Relaxed structures: Mo5Si3

Biaxial strain was applied to Mo5Si3 in the (001) plane. Positive strain is tensile. The atoms and the rest of the lattice relaxed, so that the only stress is the imposed one.

Mo5Si3 (I4/mcm), -0.5% biaxial strain in the (001) plane, relaxed in PBE (GPAW):
{"group": "I4/mcm", "cell": {"a": 9.639, "c": 4.933}, "sites": [["Mo", "4b", 0, 0.5, 0.25], ["Mo", "16k", 0.0766, 0.2242, 0.5], ["Si", "4a", 0, 0, 0.25], ["Si", "8h", 0.1673, 0.3327, 0]]}

Mo5Si3 (I4/mcm), +0.5% biaxial strain in the (001) plane, relaxed in PBE (GPAW):
{"group": "I4/mcm", "cell": {"a": 9.736, "c": 4.897}, "sites": [["Mo", "4b", 0, 0.5, 0.25], ["Mo", "16k", 0.0771, 0.2245, 0.5], ["Si", "4a", 0, 0, 0.25], ["Si", "8h", 0.1673, 0.3327, 0]]}

Mo5Si3 (I4/mcm), +1% biaxial strain in the (001) plane, relaxed in PBE (GPAW):
{"group": "I4/mcm", "cell": {"a": 9.784, "c": 4.88}, "sites": [["Mo", "4b", 0, 0.5, 0.25], ["Mo", "16k", 0.0773, 0.2247, 0.5], ["Si", "4a", 0, 0, 0.25], ["Si", "8h", 0.1673, 0.3327, 0]]}

Mo5Si3 (I4/mcm), +1% biaxial strain in the (001) plane, other dimensions held, relaxed in PBE (GPAW):
{"group": "I4/mcm", "cell": {"a": 9.784, "c": 4.915}, "sites": [["Mo", "4b", 0, 0.5, 0.25], ["Mo", "16k", 0.0772, 0.2246, 0.5], ["Si", "4a", 0, 0, 0.25], ["Si", "8h", 0.1672, 0.3328, 0]]}
